Relaxed structures: ZrPt2SSe5

In ZrPt2SSe5, every Pt atom was replaced by Ti, W or Ir. Each began in the structure of ZrPt2SSe5, and the atoms and the lattice relaxed within its symmetry.

ZrPt2SSe5 (Cm), relaxed in r2SCAN+rVV10:
{"group": "Cm", "cell": {"a": 13.965, "b": 3.704, "c": 8.043, "beta": 104.81}, "sites": [["Pt", "2a", 0.0025, 0, 0.0132], ["Pt", "2a", 0.3382, 0, 0.6737], ["S", "2a", 0.3316, 0.5, 0.8639], ["Se", "2a", 0.019, 0.5, 0.8117], ["Se", "2a", 0.1516, 0, 0.5535], ["Se", "2a", 0.1936, 0, 0.1021], ["Se", "2a", 0.3533, 0.5, 0.4727], ["Se", "2a", 0.4588, 0, 0.2025], ["Zr", "2a", 0.1513, 0.5, 0.3067]]}

ZrPt2SSe5 (Cm), relaxed in rVV10:
{"group": "Cm", "cell": {"a": 13.856, "b": 3.773, "c": 8.116, "beta": 103.29}, "sites": [["Pt", "2a", 0.0031, 0, 0.0154], ["Pt", "2a", 0.3387, 0, 0.6731], ["S", "2a", 0.3301, 0.5, 0.8645], ["Se", "2a", 0.0234, 0.5, 0.8111], ["Se", "2a", 0.1487, 0, 0.5523], ["Se", "2a", 0.1979, 0, 0.1033], ["Se", "2a", 0.3536, 0.5, 0.469], ["Se", "2a", 0.4552, 0, 0.2078], ["Zr", "2a", 0.1493, 0.5, 0.3037]]}

ZrTi2SSe5 (Cm), relaxed in r2SCAN+rVV10:
{"group": "Cm", "cell": {"a": 13.693, "b": 3.612, "c": 8.692, "beta": 106.94}, "sites": [["S", "2a", 0.3148, 0.5, 0.8501], ["Se", "2a", 0.0272, 0.5, 0.8087], ["Se", "2a", 0.1421, 0, 0.546], ["Se", "2a", 0.19, 0, 0.1237], ["Se", "2a", 0.3667, 0.5, 0.4799], ["Se", "2a", 0.4642, 0, 0.1872], ["Ti", "2a", 0.3366, 0, 0.6746], ["Ti", "2a", 0.4922, 0.5, 0.9955], ["Zr", "2a", 0.1661, 0.5, 0.3343]]}

ZrTi2SSe5 (Cm), relaxed in rVV10:
{"group": "Cm", "cell": {"a": 13.723, "b": 3.642, "c": 8.736, "beta": 106.5}, "sites": [["S", "2a", 0.3135, 0.5, 0.8512], ["Se", "2a", 0.0289, 0.5, 0.8073], ["Se", "2a", 0.1404, 0, 0.547], ["Se", "2a", 0.1918, 0, 0.1216], ["Se", "2a", 0.3684, 0.5, 0.4784], ["Se", "2a", 0.4628, 0, 0.1894], ["Ti", "2a", 0.3365, 0, 0.6756], ["Ti", "2a", 0.4913, 0.5, 0.9954], ["Zr", "2a", 0.1665, 0.5, 0.334]]}

ZrW2SSe5 (Cm), unstable to distortion according to a learned potential, relaxed in rVV10:
{"group": "Cm", "cell": {"a": 14.267, "b": 3.472, "c": 8.765, "beta": 109.96}, "sites": [["S", "2a", 0.199, 0, 0.1367], ["Se", "2a", 0.0394, 0.5, 0.8225], ["Se", "2a", 0.1353, 0, 0.5084], ["Se", "2a", 0.3094, 0.5, 0.8811], ["Se", "2a", 0.3526, 0.5, 0.4494], ["Se", "2a", 0.458, 0, 0.2002], ["W", "2a", 0.0192, 0, 0.04], ["W", "2a", 0.1473, 0.5, 0.287], ["Zr", "2a", 0.3399, 0, 0.6746]]}

ZrIr2SSe5 (Cm), relaxed in rVV10:
{"group": "Cm", "cell": {"a": 13.729, "b": 3.707, "c": 8.201, "beta": 107.69}, "sites": [["Ir", "2a", 0.1724, 0.5, 0.3503], ["Ir", "2a", 0.4946, 0.5, 0.9793], ["S", "2a", 0.1729, 0, 0.1562], ["Se", "2a", 0.0406, 0.5, 0.8036], ["Se", "2a", 0.1328, 0, 0.5321], ["Se", "2a", 0.3003, 0.5, 0.883], ["Se", "2a", 0.3673, 0.5, 0.4443], ["Se", "2a", 0.4819, 0, 0.1846], ["Zr", "2a", 0.3373, 0, 0.6667]]}
